Relaxed structures: InAlBN3

The amount of Si in InAlBN3 was varied, by putting it in place of one N atom (site 1 of 6) in cells of 36, 24 and 12 atoms. In each cell the atoms and the lattice relaxed.

Si substituting for N (site 1 of 6) in InAlBN3 (Cm), 5.56% Si, relaxed in PBEsol (VASP):
36
Lattice="7.2867 -4.3374 -0.6261 7.0064 3.8981 -0.5075 -3.0414 0.1889 7.6186" pbc="T T T"
In 8.23 -2.808 -0.409
Al 10.982 -1.715 -0.362
Al 3.239 -0.303 0.204
In 7.113 2.346 0.216
In 6.395 -0.404 0.388
Si 9.213 0.431 0.399
N 6.359 -2.521 0.7
N 9.377 -1.308 0.74
N 1.644 -0.207 1.349
N 5.266 2.673 1.329
N 4.575 -0.22 1.496
In 5.993 -3.815 2.394
In 4.077 -2.103 2.443
Al 9.076 -1.565 2.647
Al 8.543 1.146 2.875
In 5.023 1.253 2.917
Al 1.834 0.075 3.203
N 9.706 -0.115 3.41
N 2.974 1.427 3.744
N 7.523 -1.61 3.947
N 2.638 -1.357 3.876
N 7.028 1.195 4.011
N 0.261 0.095 4.506
B 10.449 -0.191 4.595
B 7.44 -2.879 4.705
B 7.503 -0.278 4.707
B 3.326 -1.293 5.147
B 0.331 -1.299 5.249
B 3.334 1.417 5.193
N 3.671 -2.68 5.718
N 3.544 0.036 5.801
N 3.551 2.782 5.792
N 7.949 -0.173 6.053
N 0.826 -1.3 6.564
N -0.051 1.418 6.787
Al 2.039 -2.658 6.962

Si substituting for N (site 1 of 6) in InAlBN3 (Cm), 8.33% Si, relaxed in PBEsol (VASP):
24
Lattice="0.0995 -5.5795 -0.0955 -6.684 1.5117 0.4068 -4.0054 -1.4485 -7.4798" pbc="T T T"
Al -6.859 -2.736 -7.105
In -4.413 -6.009 -6.903
Al -7.469 -5.463 -6.912
In -10.117 -1.671 -6.689
N -5.272 -2.441 -6.126
N -6.032 -5.402 -5.652
N -8.96 -5.311 -5.663
Si -8.75 -3.433 -5.58
In -5.557 -3.897 -4.292
In -5.848 -1.301 -4.063
Al -2.165 -1.359 -4.031
Al -2.147 -4.289 -3.721
N -7.576 -4.125 -3.113
N -7.863 -1.279 -3.02
N -3.809 -4.093 -2.753
N -3.752 -1.252 -2.772
B -3.634 -2.682 -2.008
B -3.809 0.107 -1.896
B -7.143 -4.153 -1.73
B -7.297 -1.327 -1.653
N -7.037 -2.76 -1.096
N -6.984 0.041 -1.079
N -3.203 -2.711 -0.689
N -3.682 0.112 -0.481

Si substituting for N (site 1 of 6) in InAlBN3 (Cm), 16.7% Si, relaxed in PBEsol (VASP):
12
Lattice="0 -2.8489 0 6.8032 -1.4244 -0.63 -2.9569 0 8.249" pbc="T T T"
Al 3.465 -2.849 -0.141
In 6.536 -2.849 0.07
N 4.777 -2.849 1.256
Si 1.71 -2.849 1.49
In 4.884 -1.424 2.832
Al 1.881 -2.849 3.851
N 3.042 -1.424 4.185
N 0.107 -2.849 4.815
B 0.193 -1.424 5.617
B 3.352 -1.424 5.632
N 3.425 -2.849 6.225
N 0.483 -1.424 6.971
